Crystal record: Ba3Ir2MnO9 (P63/mmc)

The starting structure is that of Ba3MgIr2O9 (P63/mmc), with Mg replaced by Mn.

Method
VASP relaxed the atoms and the lattice in PBE+U, with PBE PAW potentials (O, Mn_pv, Ba_sv_GW, Ir), a 520 eV cutoff, Gaussian smearing of 0.05 eV, U = 3.9 eV on Mn d and 5×5×2 k-points along the computed cell's own vectors. r2SCAN was run once at that geometry, with no U, from the same starting spins. The spins are collinear and spin–orbit coupling is left out, so no moment has an orbital part. An atom's moment is the part within a sphere round it, so the atoms' moments needn't add up to the cell's. In a test, such moments on V to Ni lay typically 0.2 to 0.4 μB from measured ordered moments. In a test, a search of spin orders like the one below ended with antiparallel spins for three in four known antiferromagnets, and with parallel ones for seven in eight ferromagnets.

Computing times, on virtual CPUs of a shared Intel Xeon server
Method | k-points | Work | Runs | Total CPU time
PBE+U (VASP) | 5×5×2 | 1 cell of 30 atoms, relaxed | 4 | 12 h
r2SCAN (VASP) | 5×5×2 | 1 cell of 30 atoms, fixed geometry | 1 | 3.1 h
A total includes any relaxation, mostly from another method's geometry, and further runs for band edges, spin states, other properties or references, whose cells and meshes can differ.

In a metal, r2SCAN tends to overstate moments. The PBE+U formation energy is against the pure elements, each relaxed by the same method but with no U on Mn. It includes the fitted corrections of Wang et al. (2021) that the Materials Project uses: −0.687 eV for each O and −1.668 eV for each Mn. In a test on known compounds, such values lay typically 0.05 eV per atom from measured enthalpies, and over 0.18 in one case of ten. It doesn't show whether the crystal is stable against other compounds.

Results
Property | Method and value
Net spin moment of the 30-atom cell | PBE+U gives 9.34 μB, r2SCAN gives 13.70 μB
Formation energy | PBE+U gives −2.215 eV/atom
Volume | PBE+U gives 14.30 Å³ per atom

In PBE+U the state given has parallel spins, and no gap or one of under 0.1 eV. Its spins started with sizes of 5 μB on Mn and 1 μB on Ir. The crystal was first relaxed from a start with parallel spins, and one other pattern of signs was then tried at that geometry. The first state is the one given. The other had antiparallel spins that cancel, and lay 5 meV per atom of Mn above it. So small a difference leaves the true order open. The relaxation kept the symmetry of the atoms and their starting spins. Any distortions of under 0.02 Å were then averaged out. r2SCAN reached another spin state than PBE+U did.

Structure
The crystal is hexagonal, P63/mmc (No. 194), with a = 5.851 Å, c = 14.473 Å. These and the sites are of the conventional cell, and the computed one has 30 atoms.

Element | Site | Position | Spin moment in PBE+U (μB) | Spin moment in r2SCAN (μB)
O | 12k | 0.1739, 0.3478, 0.0845 | 0.00 | 0.10
O | 6h | 0.0202, 0.5101, 1/4 | 0.00 | 0.13
Mn | 2a | 0, 0, 0 | 4.52 | 4.33
Ba | 4f | 2/3, 1/3, 0.0842 | 0.00 | 0.00
Ba | 2b | 0, 0, 1/4 | 0.00 | 0.00
Ir | 4f | 1/3, 2/3, 0.1610 | −0.01 | 0.60